Relaxed structures: Cd2PI

Films of Cd2PI with (11-20) faces were cut to different thicknesses. Each has the bulk's composition, and bare surfaces. Indices refer to the conventional cell of the ordered crystal (R3m). The in-plane lattice was held at the bulk's, and all atoms relaxed.

The (11-20) surface of Cd2PI (R3m), 4.3 Å film, relaxed in PBEsol (Quantum ESPRESSO):
8
Lattice="7.959 -0.0011 0 -2.3771 7.1505 0 0 0 15.1701" pbc="T T F"
P 4.066 2.495 6.071
I -0.838 6.077 6.622
Cd 6.194 3.374 6.881
Cd 4.326 0.565 7.543
Cd 3.137 4.14 7.627
Cd 5.005 6.949 8.289
I 0.351 2.502 8.548
P 2.878 6.071 9.099

The (11-20) surface of Cd2PI (R3m), 6.5 Å film, relaxed in PBEsol (Quantum ESPRESSO):
12
Lattice="7.959 -0.0011 0 -2.3771 7.1505 0 0 0 17.3402" pbc="T T F"
P 3.795 2.579 6.248
I -0.82 6.198 6.462
Cd 5.889 3.717 6.679
Cd 4.607 0.45 7.096
I 0.088 2.67 8.67
Cd 3.327 3.262 8.67
P 3.123 5.927 8.67
Cd 5.386 6.937 8.67
Cd 4.607 0.45 10.244
Cd 5.889 3.717 10.661
I -0.82 6.198 10.879
P 3.795 2.579 11.092

The (11-20) surface of Cd2PI (R3m), 8.7 Å film, relaxed in PBEsol (Quantum ESPRESSO):
16
Lattice="7.959 -0.0011 0 -2.3771 7.1505 0 0 0 19.5103" pbc="T T F"
P 3.891 2.61 6.116
I -0.899 6.223 6.59
Cd 6.025 3.614 6.666
Cd 4.468 0.577 7.304
Cd 3.367 3.584 8.408
I 0.203 2.625 8.546
Cd 5.185 6.885 8.664
P 2.88 6.054 8.882
P 4.069 2.479 10.629
Cd 6.374 3.31 10.847
I -0.986 6.2 10.964
Cd 4.555 0.009 11.103
Cd 3.279 4.153 12.206
Cd 7.214 0.039 12.844
I 0.289 2.648 12.92
P 2.702 6.186 13.394
